Relaxed structures: K2Mg2AsBi

In K2Mg2AsBi, one Mg atom in 8 was replaced by Ca or Cu. All runs used one cell of 24 atoms, in which the atoms and the lattice relaxed.

K2Mg2AsBi (P4mm), relaxed in r2SCAN:
{"group": "P4mm", "cell": {"a": 4.721, "c": 8.114}, "sites": [["As", "1b", 0.5, 0.5, 0.1549], ["Bi", "1a", 0, 0, 0.5492], ["K", "1a", 0, 0, 0.9984], ["K", "1b", 0.5, 0.5, 0.7081], ["Mg", "2c", 0, 0.5, 0.3332]]}

K2Mg2AsBi (P4mm), relaxed in r2SCAN+rVV10:
{"group": "P4mm", "cell": {"a": 4.698, "c": 8.048}, "sites": [["As", "1b", 0.5, 0.5, 0.1529], ["Bi", "1a", 0, 0, 0.5508], ["K", "1a", 0, 0, 0.9975], ["K", "1b", 0.5, 0.5, 0.7099], ["Mg", "2c", 0, 0.5, 0.333]]}

Ca substituting for Mg in K2Mg2AsBi (P4mm), 1 in 8, relaxed in r2SCAN:
{"group": "Imm2", "cell": {"a": 9.563, "b": 9.592, "c": 16.204}, "sites": [["As", "4d", 0, 0.2499, 0.3286], ["As", "4d", 0, 0.2616, 0.8262], ["Bi", "4c", 0.2433, 0.5, 0.5261], ["Bi", "4c", 0.2498, 0, 0.5246], ["Ca", "2a", 0, 0, 0.9124], ["K", "4c", 0.2401, 0.5, 0.2475], ["K", "4c", 0.2466, 0.5, 0.749], ["K", "4d", 0, 0.2492, 0.1034], ["K", "4d", 0, 0.2498, 0.6056], ["Mg", "2a", 0, 0, 0.417], ["Mg", "2b", 0, 0.5, 0.4182], ["Mg", "2b", 0, 0.5, 0.9156], ["Mg", "8e", 0.2473, 0.2472, 0.4171]]}

Ca substituting for Mg in K2Mg2AsBi (P4mm), 1 in 8, relaxed in PBEsol:
{"group": "Imm2", "cell": {"a": 9.497, "b": 9.526, "c": 16.122}, "sites": [["As", "4d", 0, 0.25, 0.3271], ["As", "4d", 0, 0.2608, 0.8252], ["Bi", "4c", 0.2438, 0.5, 0.5274], ["Bi", "4c", 0.2497, 0, 0.526], ["Ca", "2a", 0, 0, 0.9127], ["K", "4c", 0.2404, 0.5, 0.2479], ["K", "4c", 0.2463, 0.5, 0.7496], ["K", "4d", 0, 0.2493, 0.103], ["K", "4d", 0, 0.2499, 0.6051], ["Mg", "2a", 0, 0, 0.4168], ["Mg", "2b", 0, 0.5, 0.4178], ["Mg", "2b", 0, 0.5, 0.916], ["Mg", "8e", 0.2476, 0.2476, 0.4171]]}

Ca substituting for Mg in K2Mg2AsBi (P4mm), 1 in 8, relaxed in r2SCAN+rVV10:
{"group": "Imm2", "cell": {"a": 9.514, "b": 9.544, "c": 16.077}, "sites": [["As", "4d", 0, 0.2499, 0.3276], ["As", "4d", 0, 0.2615, 0.8253], ["Bi", "4c", 0.2432, 0.5, 0.5269], ["Bi", "4c", 0.2498, 0, 0.5254], ["Ca", "2a", 0, 0, 0.9125], ["K", "4c", 0.2412, 0.5, 0.2473], ["K", "4c", 0.247, 0.5, 0.7486], ["K", "4d", 0, 0.2493, 0.1044], ["K", "4d", 0, 0.2497, 0.6063], ["Mg", "2a", 0, 0, 0.4168], ["Mg", "2b", 0, 0.5, 0.4178], ["Mg", "2b", 0, 0.5, 0.9157], ["Mg", "8e", 0.2473, 0.2472, 0.417]]}

Ca substituting for Mg in K2Mg2AsBi (P4mm), 1 in 8, relaxed in HSE06:
{"group": "Imm2", "cell": {"a": 9.568, "b": 9.592, "c": 16.277}, "sites": [["As", "4d", 0, 0.2499, 0.3288], ["As", "4d", 0, 0.2616, 0.8264], ["Bi", "4c", 0.2428, 0.5, 0.5261], ["Bi", "4c", 0.2498, 0, 0.5243], ["Ca", "2a", 0, 0, 0.9129], ["K", "4c", 0.2398, 0.5, 0.2476], ["K", "4c", 0.2462, 0.5, 0.7495], ["K", "4d", 0, 0.2491, 0.1028], ["K", "4d", 0, 0.2497, 0.605], ["Mg", "2a", 0, 0, 0.4171], ["Mg", "2b", 0, 0.5, 0.4182], ["Mg", "2b", 0, 0.5, 0.9159], ["Mg", "8e", 0.2473, 0.2474, 0.4173]]}

Cu substituting for Mg in K2Mg2AsBi (P4mm), 1 in 8, spin-polarized, relaxed in r2SCAN:
{"group": "Imm2", "cell": {"a": 9.228, "b": 9.35, "c": 16.406}, "sites": [["As", "4d", 0, 0.2483, 0.8289], ["As", "4d", 0, 0.2552, 0.326], ["Bi", "4c", 0.2377, 0.5, 0.5249], ["Bi", "4c", 0.249, 0, 0.5244], ["Cu", "2b", 0, 0.5, 0.4109], ["K", "4c", 0.2418, 0.5, 0.2516], ["K", "4c", 0.2485, 0.5, 0.7496], ["K", "4d", 0, 0.2449, 0.6067], ["K", "4d", 0, 0.2499, 0.1038], ["Mg", "2a", 0, 0, 0.4142], ["Mg", "2a", 0, 0, 0.9163], ["Mg", "2b", 0, 0.5, 0.9171], ["Mg", "8e", 0.243, 0.254, 0.416]]}

Cu substituting for Mg in K2Mg2AsBi (P4mm), 1 in 8, spin-polarized, relaxed in PBEsol:
{"group": "Imm2", "cell": {"a": 9.156, "b": 9.274, "c": 16.349}, "sites": [["As", "4d", 0, 0.2479, 0.3279], ["As", "4d", 0, 0.2577, 0.8245], ["Bi", "4c", 0.2344, 0.5, 0.0262], ["Bi", "4c", 0.2487, 0, 0.0256], ["Cu", "2b", 0, 0.5, 0.9094], ["K", "4c", 0.2429, 0.5, 0.752], ["K", "4c", 0.2483, 0.5, 0.2501], ["K", "4d", 0, 0.2436, 0.107], ["K", "4d", 0, 0.2495, 0.6029], ["Mg", "2a", 0, 0, 0.4177], ["Mg", "2a", 0, 0, 0.9134], ["Mg", "2b", 0, 0.5, 0.417], ["Mg", "8e", 0.2424, 0.2547, 0.9161]]}

Cu substituting for Mg in K2Mg2AsBi (P4mm), 1 in 8, spin-polarized, relaxed in r2SCAN+rVV10:
{"group": "Imm2", "cell": {"a": 9.181, "b": 9.302, "c": 16.266}, "sites": [["As", "4d", 0, 0.2446, 0.8248], ["As", "4d", 0, 0.2518, 0.3279], ["Bi", "4c", 0.2371, 0, 0.0257], ["Bi", "4c", 0.2489, 0.5, 0.0252], ["Cu", "2a", 0, 0, 0.9107], ["K", "4c", 0.2422, 0, 0.7509], ["K", "4c", 0.2484, 0, 0.249], ["K", "4d", 0, 0.2502, 0.6047], ["K", "4d", 0, 0.2553, 0.1079], ["Mg", "2a", 0, 0, 0.417], ["Mg", "2b", 0, 0.5, 0.4165], ["Mg", "2b", 0, 0.5, 0.9139], ["Mg", "8e", 0.2429, 0.2458, 0.9159]]}
